Relaxed structures: ScTiIrNi

Films of ScTiIrNi with (110) faces were cut to different thicknesses. Each has the bulk's composition, and bare surfaces. The in-plane lattice was held at the bulk's, and all atoms relaxed.

ScTiIrNi (F-43m), relaxed in PBEsol:
{"group": "F-43m", "cell": {"a": 6.191}, "sites": [["Ir", "4d", 0.25, 0.25, 0.75], ["Ni", "4c", 0.25, 0.25, 0.25], ["Sc", "4a", 0, 0, 0], ["Ti", "4b", 0, 0, 0.5]]}

ScTiIrNi (F-43m), relaxed in r2SCAN+rVV10:
{"group": "F-43m", "cell": {"a": 6.216}, "sites": [["Ir", "4d", 0.25, 0.25, 0.75], ["Ni", "4c", 0.25, 0.25, 0.25], ["Sc", "4a", 0, 0, 0], ["Ti", "4b", 0, 0, 0.5]]}

The (110) surface of ScTiIrNi (F-43m), 4.4 Å film, relaxed in r2SCAN:
8
Lattice="6.235 0 0 0 4.4088 0 0 0 15.1888" pbc="T T F"
Sc 3.085 2.204 6.221
Ti 0.02 2.204 6.658
Ir 1.41 0 6.772
Ni 4.838 0 6.772
Ni 1.72 2.204 8.416
Ir 4.527 2.204 8.417
Ti 3.138 0 8.531
Sc 6.202 0 8.968

The (110) surface of ScTiIrNi (F-43m), 4.4 Å film, relaxed in PBEsol:
8
Lattice="6.1907 0 0 0 4.3775 0 0 0 15.1888" pbc="T T F"
Sc 3.065 2.189 6.226
Ti 0.018 2.189 6.651
Ir 1.403 0 6.773
Ni 4.8 0 6.784
Ni 1.705 2.189 8.405
Ir 4.499 2.189 8.416
Ti 3.113 0 8.538
Sc 6.16 0 8.963

The (110) surface of ScTiIrNi (F-43m), 4.4 Å film, relaxed in r2SCAN+rVV10:
8
Lattice="6.2156 0 0 0 4.3951 0 0 0 15.1888" pbc="T T F"
Sc 3.077 2.198 6.215
Ti 0.019 2.198 6.65
Ir 1.408 0 6.771
Ni 4.82 0 6.774
Ni 1.712 2.198 8.415
Ir 4.516 2.198 8.418
Ti 3.126 0 8.539
Sc 6.185 0 8.973

The (110) surface of ScTiIrNi (F-43m), 6.6 Å film, relaxed in r2SCAN:
12
Lattice="6.235 0 0 0 4.4088 0 0 0 17.3777" pbc="T T F"
Sc 3.121 2.204 6.269
Ti 0.039 2.204 6.573
Ir 1.515 0 6.663
Ni 4.701 0 6.732
Ti 3.076 0 8.689
Sc 6.214 0 8.689
Ni 1.655 2.204 8.689
Ir 4.595 2.204 8.689
Ni 4.701 0 10.646
Ir 1.515 0 10.715
Ti 0.039 2.204 10.805
Sc 3.121 2.204 11.109

The (110) surface of ScTiIrNi (F-43m), 6.6 Å film, relaxed in PBEsol:
12
Lattice="6.1907 0 0 0 4.3775 0 0 0 17.3777" pbc="T T F"
Sc 3.099 2.189 6.282
Ti 0.039 2.189 6.596
Ir 1.507 0 6.669
Ni 4.659 0 6.746
Ti 3.053 0 8.689
Sc 6.172 0 8.689
Ni 1.657 2.189 8.689
Ir 4.56 2.189 8.689
Ni 4.659 0 10.632
Ir 1.507 0 10.708
Ti 0.039 2.189 10.782
Sc 3.099 2.189 11.095

The (110) surface of ScTiIrNi (F-43m), 6.6 Å film, relaxed in r2SCAN+rVV10:
12
Lattice="6.2156 0 0 0 4.3951 0 0 0 17.3777" pbc="T T F"
Sc 3.113 2.198 6.264
Ti 0.036 2.198 6.569
Ir 1.511 0 6.666
Ni 4.686 0 6.735
Ti 3.069 0 8.689
Sc 6.196 0 8.689
Ni 1.647 2.198 8.689
Ir 4.583 2.198 8.689
Ni 4.686 0 10.642
Ir 1.511 0 10.712
Ti 0.036 2.198 10.809
Sc 3.113 2.198 11.114

The (110) surface of ScTiIrNi (F-43m), 8.8 Å film, relaxed in r2SCAN:
16
Lattice="6.235 0 0 0 4.4088 0 0 0 19.5665" pbc="T T F"
Sc 3.091 2.204 6.223
Ti 0.022 2.204 6.549
Ir 1.481 0 6.684
Ni 4.778 0 6.734
Ti 3.11 0 8.571
Ni 1.587 2.204 8.589
Ir 4.636 2.204 8.587
Sc 0 0 8.788
Sc 3.118 2.204 10.779
Ir 1.518 0 10.98
Ni 4.705 0 10.978
Ti 6.227 2.204 10.996
Ni 1.661 2.204 12.832
Ir 4.598 2.204 12.883
Ti 3.14 0 13.018
Sc 6.209 0 13.344

The (110) surface of ScTiIrNi (F-43m), 8.8 Å film, relaxed in PBEsol:
16
Lattice="6.1907 0 0 0 4.3775 0 0 0 19.5665" pbc="T T F"
Sc 3.071 2.189 6.245
Ti 0.022 2.189 6.566
Ir 1.473 0 6.697
Ni 4.739 0 6.754
Ti 3.085 0 8.588
Ni 1.583 2.189 8.584
Ir 4.6 2.189 8.591
Sc 0 0 8.794
Sc 3.095 2.189 10.772
Ir 1.505 0 10.975
Ni 4.678 0 10.983
Ti 6.181 2.189 10.978
Ni 1.643 2.189 12.813
Ir 4.568 2.189 12.869
Ti 3.118 0 13
Sc 6.166 0 13.321

The (110) surface of ScTiIrNi (F-43m), 8.8 Å film, relaxed in r2SCAN+rVV10:
16
Lattice="6.2156 0 0 0 4.3951 0 0 0 19.5665" pbc="T T F"
Sc 3.085 2.198 6.224
Ti 0.021 2.198 6.55
Ir 1.478 0 6.691
Ni 4.76 0 6.742
Ti 3.1 0 8.581
Ni 1.579 2.198 8.6
Ir 4.623 2.198 8.594
Sc 0 0 8.789
Sc 3.108 2.198 10.777
Ir 1.516 0 10.973
Ni 4.687 0 10.967
Ti 6.208 2.198 10.986
Ni 1.652 2.198 12.825
Ir 4.586 2.198 12.875
Ti 3.129 0 13.017
Sc 6.192 0 13.343

The (110) surface of ScTiIrNi (F-43m), 10.9 Å film, relaxed in r2SCAN:
20
Lattice="6.235 0 0 0 4.4088 0 0 0 21.7553" pbc="T T F"
Sc 3.094 2.204 6.225
Ti 0.026 2.204 6.57
Ir 1.486 0 6.671
Ni 4.751 0 6.736
Ti 3.106 0 8.58
Ni 1.65 2.204 8.624
Ir 4.635 2.204 8.648
Sc 6.229 0 8.748
Ir 1.569 0 10.878
Ni 4.592 0 10.878
Sc 3.119 2.204 10.878
Ti 6.231 2.204 10.878
Sc 6.229 0 13.007
Ni 1.65 2.204 13.131
Ir 4.635 2.204 13.107
Ti 3.106 0 13.175
Ni 4.751 0 15.019
Ir 1.486 0 15.085
Ti 0.026 2.204 15.185
Sc 3.094 2.204 15.53

The (110) surface of ScTiIrNi (F-43m), 10.9 Å film, relaxed in PBEsol:
20
Lattice="6.1907 0 0 0 4.3775 0 0 0 21.7553" pbc="T T F"
Sc 3.075 2.189 6.257
Ti 0.027 2.189 6.602
Ir 1.478 0 6.69
Ni 4.713 0 6.762
Ti 3.083 0 8.603
Ni 1.647 2.189 8.621
Ir 4.599 2.189 8.657
Sc 6.186 0 8.764
Ir 1.56 0 10.878
Ni 4.55 0 10.878
Sc 3.093 2.189 10.878
Ti 6.183 2.189 10.878
Sc 6.186 0 12.991
Ni 1.647 2.189 13.134
Ir 4.599 2.189 13.098
Ti 3.083 0 13.152
Ni 4.713 0 14.993
Ir 1.478 0 15.066
Ti 0.027 2.189 15.154
Sc 3.075 2.189 15.499

The (110) surface of ScTiIrNi (F-43m), 10.9 Å film, relaxed in r2SCAN+rVV10:
20
Lattice="6.2156 0 0 0 4.3951 0 0 0 21.7553" pbc="T T F"
Sc 3.086 2.198 6.228
Ti 0.025 2.198 6.572
Ir 1.483 0 6.681
Ni 4.734 0 6.746
Ti 3.097 0 8.59
Ni 1.64 2.198 8.637
Ir 4.621 2.198 8.653
Sc 6.209 0 8.754
Ir 1.566 0 10.878
Ni 4.581 0 10.878
Sc 3.111 2.198 10.878
Ti 6.213 2.198 10.878
Sc 6.209 0 13.002
Ni 1.64 2.198 13.118
Ir 4.621 2.198 13.102
Ti 3.097 0 13.166
Ni 4.734 0 15.009
Ir 1.483 0 15.074
Ti 0.025 2.198 15.183
Sc 3.086 2.198 15.527
